Magnetic moments of Ag2Ti8CrO19 (C2/m)

The starting structure is that of Na2Ti9O19 (C2/m), with the Ti on one of its sites replaced by Cr, and Na replaced by Ag.

Method
VASP relaxed the atoms and the lattice in PBE+U, with PBE PAW potentials (O, Ti_pv, Cr_pv, Ag), a 520 eV cutoff, Gaussian smearing of 0.05 eV, U = 3.7 eV on Cr d and 6×6×2 k-points along the computed cell's own vectors. r2SCAN was run once at that geometry, with no U, from the same starting spins. Its potential for Cr has the 3p shell in the core. The spins are collinear and spin–orbit coupling is left out, so no moment has an orbital part. An atom's moment is the part within a sphere round it, so the atoms' moments needn't add up to the cell's. In a test, such moments on V to Ni lay typically 0.2 to 0.4 μB from measured ordered moments.

Computing times, on virtual CPUs of a shared server
Method | k-points | Work | Runs | Total CPU time
PBE+U (VASP) | 6×6×2 | 1 cell of 30 atoms, relaxed | 4 | 8 h
r2SCAN (VASP) | 6×6×2 | 1 cell of 30 atoms, fixed geometry | 1 | 7 h
A total includes any relaxation, mostly from another method's geometry, and further runs for band edges, spin states, other properties or references, whose cells and meshes can differ.

In a metal, r2SCAN tends to overstate moments. The PBE+U formation energy is against the pure elements, each relaxed by the same method but with no U on Cr. It includes the fitted corrections of Wang et al. (2021) that the Materials Project uses: −0.687 eV for each O and −1.999 eV for each Cr. In a test on known compounds, such values lay typically 0.05 eV per atom from measured enthalpies, and over 0.18 in one case of ten. It doesn't show whether the crystal is stable against other compounds.

Results
Property | Method and value
Net spin moment of the 30-atom cell | PBE+U gives 2.00 μB, r2SCAN gives 2.00 μB
Formation energy | PBE+U gives −3.009 eV/atom
Volume | PBE+U gives 12.08 Å³ per atom

In PBE+U the state given has antiparallel spins that don't cancel, and no gap or one of under 0.1 eV. Its spins started with sizes of 0.6 μB on Ti and 4 μB on Cr. The crystal was relaxed from a start with parallel spins. No other order was tried, so the true one is left open. The relaxation kept the symmetry of the atoms and their starting spins. Any distortions of under 0.02 Å were then averaged out.

Structure
The crystal is monoclinic (C2/m). Its 30-atom cell in extended XYZ format, in Å:
30
Lattice="6.1397 -1.8975 0.0418 6.1397 1.8975 0.0418 -3.9108 0 15.5276" pbc="T T T"
O 6.407 0 11.373
O 6.742 0 15.575
O 10.315 0 4.025
O 4.508 0 13.729
O -1.946 0 11.586
O 1.627 0 0.037
O 3.861 0 1.882
O -0.577 0 6.293
O 6.472 0 4.526
O 1.962 0 4.238
O 8.826 0 6.429
O 8.353 0 2.245
O 0.016 0 13.366
O 1.897 0 11.085
O 4.184 0 7.806
O -0.013 0 2.349
O 8.381 0 13.263
O 8.946 0 9.318
O -0.458 0 9.182
Ti 6.532 0 13.813
Ti 1.836 0 1.798
Ti -0.147 0 4.483
Ti 10.459 0 1.912
Ti -0.159 0 10.955
Ti 8.528 0 4.656
Ti 8.516 0 11.128
Ti -2.091 0 13.7
Cr -1.955 0 7.764
Ag 6.549 0 7.21
Ag 1.82 0 8.401

Spin moments in μB, in the same order of atoms:
PBE+U: 0.00 0.00 0.00 0.00 0.00 0.00 0.00 −0.05 0.00 0.00 −0.03 0.00 0.00 0.00 −0.35 0.00 0.00 −0.05 −0.03 0.00 0.00 0.00 0.00 0.01 0.01 0.00 0.00 2.65 −0.09 −0.09
r2SCAN: 0.00 0.00 0.00 0.00 0.00 0.00 0.00 −0.02 0.00 0.00 −0.02 0.00 0.00 0.00 −0.32 0.00 0.00 −0.02 −0.02 0.00 0.00 0.02 0.00 0.01 0.01 0.02 0.00 2.43 −0.06 −0.06